Computed properties of BiIn3PAs3 (Amm2)

BiIn3PAs3 was built from TlIn3PAs3 (Amm2; itself made from InAs by substitution) by replacing Tl by Bi.

PBE: plane-wave DFT (VASP), gave the structure
PET-MAD-S 1.6: machine-learned potential, relaxed for itself

Computing times, on virtual CPUs of a shared server
Method | k-points | One run
PBE (VASP) | 8×5×5 | 4.3 min on 1 CPU
r2SCAN (VASP) | 8×5×5 | 2.7 min on 6 CPUs
PET-MAD-S 1.6 | n/a | under 1 s on 1 CPU
One run is the wall time to compute the 8-atom cell from scratch, at fixed geometry with those k-points, plus any analysis of its bands, orbitals and charges, which differs between methods.

The density of states is a broadened average over interpolated bands, and can be 20% or more from the value at the Fermi level itself. The formation energy's elemental references include orthorhombic P.

data_BiIn3PAs3
_symmetry_space_group_name_H-M 'Amm2'
_symmetry_Int_Tables_number 38
_cell_length_a 4.417
_cell_length_b 8.961
_cell_length_c 12.529
_cell_angle_alpha 90
_cell_angle_beta 90
_cell_angle_gamma 90
loop_
_atom_site_label
_atom_site_fract_x
_atom_site_fract_y
_atom_site_fract_z
P1 0 0 0.5012
As1 0 0 0.9856
As2 0.5 0.2633 0.256
In1 0 0.2404 0.3773
In2 0.5 0 0.6209
Bi1 0.5 0 0.1257

Formation energy (eV/atom): PBE gives −0.061, PET-MAD-S 1.6 gives −0.147
Volume per atom (Å³): PBE gives 30.99, PET-MAD-S 1.6 gives 29.76
Bulk modulus (GPa): PET-MAD-S 1.6 gives 52
Density of states at E_F (states/eV per atom): PBE gives 0.22

It has no band gap in PBE. The tight-binding model GFN1-xTB has no result, as its cell changes shape by over a third as it relaxes.

At 0 K, PET-MAD-S 1.6 finds no imaginary vibration in a supercell of 16 atoms.